Relaxed structures: Mn2Sn3O8

Films of Mn2Sn3O8 were cut with (100) or (110) faces. Each has the bulk's composition, and bare surfaces. Indices refer to the conventional cell of the ordered crystal (C2/m). The in-plane lattice was held at the bulk's, and all atoms relaxed.

The (100) surface of Mn2Sn3O8 (C2/m), 10.0 Å film, spin-polarized, relaxed in HSE06:
26
Lattice="5.373 0 0 0 6.1985 0 0 0 22.0281" pbc="T T F"
Mn 0.994 0 6.936
O 2.919 0 7.396
O 0.044 1.648 7.371
O 0.044 4.55 7.371
O 2.798 3.099 7.474
Sn 1.001 3.099 8.42
Sn 3.702 1.52 8.52
Sn 3.702 4.679 8.52
O 4.626 3.099 9.515
O 4.521 0 9.585
O 1.963 1.696 9.667
O 1.963 4.503 9.667
Mn 0.945 0 10.597
Mn 2.064 3.099 11.431
O 1.047 1.403 12.361
O 3.861 3.099 12.443
O 1.047 4.795 12.361
O 3.757 0 12.513
Sn 4.68 1.58 13.508
Sn 4.68 4.619 13.508
Sn 2.008 0 13.608
O 0.212 0 14.554
O 0.09 3.099 14.632
O 2.966 1.451 14.657
O 2.966 4.748 14.657
Mn 2.015 3.099 15.092

The (100) surface of Mn2Sn3O8 (C2/m), 10.0 Å film, spin-polarized, relaxed in PBEsol:
26
Lattice="5.4043 0 0 0 6.1987 0 0 0 22.0281" pbc="T T F"
Mn 1.051 0 7.066
O 2.966 0 7.439
O 0.088 1.637 7.385
O 0.088 4.562 7.385
O 2.868 3.099 7.494
Sn 1.055 3.099 8.438
Sn 3.773 1.522 8.568
Sn 3.773 4.676 8.568
O 4.626 0 9.637
O 4.716 3.099 9.575
O 2.011 1.686 9.72
O 2.011 4.513 9.72
Mn 1.008 0 10.586
Mn 2.019 3.099 11.442
O 1.017 1.413 12.308
O 1.017 4.786 12.308
O 3.805 3.099 12.391
O 3.715 0 12.453
Sn 4.658 1.577 13.46
Sn 4.658 4.622 13.46
Sn 1.972 0 13.59
O 0.159 0 14.534
O 2.939 1.463 14.643
O 0.061 3.099 14.589
O 2.939 4.736 14.643
Mn 1.976 3.099 14.962

The (100) surface of Mn2Sn3O8 (C2/m), 10.0 Å film, spin-polarized, relaxed in r2SCAN:
26
Lattice="5.3845 0 0 0 6.2084 0 0 0 22.0281" pbc="T T F"
Mn 1.02 0 6.969
O 2.941 0 7.412
O 0.065 1.646 7.377
O 0.065 4.563 7.377
O 2.83 3.104 7.481
Sn 1.026 3.104 8.425
Sn 3.733 1.522 8.54
Sn 3.733 4.686 8.54
O 4.665 3.104 9.54
O 4.562 0 9.608
O 1.984 1.694 9.684
O 1.984 4.514 9.684
Mn 0.975 0 10.594
Mn 2.041 3.104 11.434
O 1.032 1.41 12.344
O 1.032 4.798 12.344
O 3.838 3.104 12.42
O 3.736 0 12.488
Sn 4.668 1.582 13.488
Sn 4.668 4.626 13.488
Sn 1.99 0 13.603
O 0.186 0 14.547
O 0.075 3.104 14.616
O 2.951 1.458 14.651
O 2.951 4.75 14.651
Mn 1.996 3.104 15.06

The (110) surface of Mn2Sn3O8 (C2/m), 10.5 Å film, spin-polarized, relaxed in HSE06:
26
Lattice="5.3731 -0.0438 0 -1.0509 5.9369 0 0 0 22.4191" pbc="T T F"
O 3.466 0.875 6.381
O 4.254 3.76 6.82
Mn 3.887 5.808 7.147
Sn 2.745 2.392 7.263
O 0.894 1.643 7.816
O 1.818 4.167 8.014
Sn -0.004 3.396 8.48
O 3.629 2.433 9.148
O 4.395 5.085 9.202
Sn 2.681 4.114 9.944
Mn 1.051 0.798 10.172
O 0.948 2.993 10.321
O 1.796 5.815 10.625
O 3.497 4.047 11.794
O 0.023 0.977 12.098
Mn -0.08 3.172 12.247
Sn 2.612 5.749 12.475
O 0.898 4.778 13.217
O 2.715 1.493 13.271
Sn 0.975 0.574 13.939
O 3.476 5.696 14.405
O 0.078 2.326 14.603
Sn 3.599 1.534 15.156
Mn 1.407 4.054 15.272
O 2.09 0.166 15.599
O 2.878 3.051 16.038

The (110) surface of Mn2Sn3O8 (C2/m), 10.5 Å film, spin-polarized, relaxed in PBEsol:
26
Lattice="5.4043 0 0 -1.009 5.8742 0 0 0 22.4191" pbc="T T F"
O 3.697 0.913 6.382
O 4.321 3.899 6.798
Sn 2.809 2.443 7.166
Mn 4.083 5.867 7.219
O 0.93 1.624 7.704
O 1.848 4.208 8.006
Sn 0.04 3.365 8.45
O 3.695 2.436 9.091
O 4.479 5.139 9.213
Sn 2.734 4.107 9.917
Mn 1.047 0.785 10.239
O 0.992 2.929 10.312
O 1.821 5.8 10.645
O 3.583 4.015 11.774
O 0.017 1.012 12.107
Mn -0.038 3.156 12.18
Sn 2.67 5.709 12.502
O 0.925 4.677 13.206
O 2.719 1.506 13.328
Sn 0.969 0.576 13.969
O 3.557 5.607 14.413
O 0.079 2.317 14.715
Mn 1.321 3.948 15.2
Sn 3.604 1.498 15.253
O 2.092 0.042 15.622
O 2.716 3.028 16.037

The (110) surface of Mn2Sn3O8 (C2/m), 10.5 Å film, spin-polarized, relaxed in r2SCAN:
26
Lattice="5.3845 -0.0244 0 -1.0318 5.9173 0 0 0 22.4191" pbc="T T F"
O 3.523 0.865 6.383
O 4.291 3.771 6.819
Mn 3.946 5.803 7.167
Sn 2.771 2.388 7.252
O 0.918 1.612 7.821
O 1.838 4.165 8.013
Sn 0.017 3.374 8.487
O 3.66 2.419 9.15
O 4.426 5.089 9.213
Sn 2.706 4.103 9.948
Mn 1.051 0.796 10.169
O 0.969 2.977 10.335
O 1.81 5.813 10.617
O 3.531 4.043 11.802
O 0.019 0.985 12.084
Mn -0.063 3.167 12.25
Sn 2.634 5.753 12.471
O 0.915 4.767 13.206
O 2.712 1.519 13.269
Sn 0.971 0.589 13.932
O 3.502 5.691 14.406
O 0.07 2.351 14.598
Sn 3.601 1.55 15.167
Mn 1.394 4.052 15.252
O 2.081 0.167 15.6
O 2.849 3.074 16.036
